Relaxed structures: ZnSiN2

One point defect at a time was put into ZnSiN2: N vacancy (next to 1 Si); O interstitial. The perfect cell has 28 atoms. Its lattice was held, and the atoms relaxed.

A neutral N vacancy (next to 1 Si) in ZnSiN2 (R3m), 28-atom cell, spin-polarized, relaxed in PBEsol (VASP):
{"group": "R3", "cell": {"a": 8.092, "c": 15.493}, "sites": [["N", "3a", 0, 0, 0.5635], ["N", "9b", 0.0487, 0.8096, 0.2303], ["N", "9b", 0.0592, 0.8091, 0.7103], ["N", "9b", 0.1402, 0.4248, 0.5592], ["N", "9b", 0.1448, 0.4185, 0.0433], ["Si", "3a", 0, 0, 0.9354], ["Si", "9b", 0.0489, 0.8094, 0.6025], ["Si", "9b", 0.1433, 0.428, 0.9354], ["Zn", "3a", 0, 0, 0.4252], ["Zn", "9b", 0.0393, 0.8381, 0.0888], ["Zn", "9b", 0.1485, 0.4234, 0.4248]]}

A neutral O interstitial in ZnSiN2 (R3m), 28-atom cell, relaxed in PBEsol (VASP):
{"group": "R3", "cell": {"a": 8.092, "c": 15.493}, "sites": [["N", "3a", 0, 0, 0.4172], ["N", "3a", 0, 0, 0.8998], ["N", "9b", 0.048, 0.6174, 0.7453], ["N", "9b", 0.0564, 0.819, 0.5649], ["N", "9b", 0.1333, 0.4346, 0.417], ["N", "9b", 0.1462, 0.4305, 0.896], ["O", "3a", 0, 0, 0.0979], ["Si", "3a", 0, 0, 0.7898], ["Si", "9b", 0.0694, 0.83, 0.4556], ["Si", "9b", 0.1672, 0.4348, 0.7856], ["Zn", "3a", 0, 0, 0.2839], ["Zn", "9b", 0.0475, 0.8046, 0.9499], ["Zn", "9b", 0.145, 0.4221, 0.2817]]}
